Relaxed structures: FeCo4

Films of FeCo4 with (110) faces were cut to different thicknesses. Each has the bulk's composition, and bare surfaces. Indices refer to the conventional cell of the ordered crystal (I4/mmm). On the cubic axes of the simpler crystal in which Fe and Co aren't told apart, (110) is of the type {100}. The in-plane lattice was held at the bulk's, and all atoms relaxed.

FeCo4 (I4/mmm), spin-polarized, relaxed in PBEsol (VASP):
{"group": "I4/mmm", "cell": {"a": 2.452, "c": 17.537}, "sites": [["Co", "4e", 0, 0, 0.1036], ["Co", "4e", 0, 0, 0.3003], ["Fe", "2b", 0, 0, 0.5]]}

The (110) surface of FeCo4 (I4/mmm), 3.5 Å film, spin-polarized, relaxed in PBEsol (VASP):
10
Lattice="3.468 0 0 -1.734 8.768 0 0 0 14.7339" pbc="T T F"
Fe 0 0 6.434
Co 1.734 1.724 6.6
Co 0 3.498 6.597
Co 1.734 5.27 6.597
Co 0 7.044 6.6
Co 0 1.724 8.134
Co 1.734 3.498 8.137
Co 0 5.27 8.137
Co 1.734 7.044 8.134
Fe 1.734 0 8.3

The (110) surface of FeCo4 (I4/mmm), 5.2 Å film, spin-polarized, relaxed in PBEsol (VASP):
15
Lattice="3.468 0 0 -1.734 8.768 0 0 0 16.4677" pbc="T T F"
Fe 0 0 6.489
Co 1.734 1.78 6.539
Co 0 6.988 6.539
Co 0 3.514 6.554
Co 1.734 5.254 6.554
Fe 1.734 0 8.234
Co 0 1.796 8.234
Co 1.734 3.5 8.234
Co 0 5.268 8.234
Co 1.734 6.972 8.234
Co 1.734 1.78 9.929
Co 0 3.514 9.914
Co 1.734 5.254 9.914
Co 0 6.988 9.929
Fe 0 0 9.979

The (110) surface of FeCo4 (I4/mmm), 6.9 Å film, spin-polarized, relaxed in PBEsol (VASP):
20
Lattice="3.468 0 0 -1.734 8.768 0 0 0 18.2016" pbc="T T F"
Fe 0 0 6.463
Co 1.734 1.78 6.553
Co 0 3.51 6.558
Co 1.734 5.258 6.558
Co 0 6.988 6.553
Fe 1.734 0 8.231
Co 0 1.802 8.224
Co 1.734 3.503 8.22
Co 0 5.265 8.22
Co 1.734 6.966 8.224
Fe 0 0 9.971
Co 1.734 1.802 9.978
Co 0 3.503 9.982
Co 1.734 5.265 9.982
Co 0 6.966 9.978
Co 0 1.78 11.649
Co 1.734 3.51 11.644
Co 0 5.258 11.644
Co 1.734 6.988 11.649
Fe 1.734 0 11.739
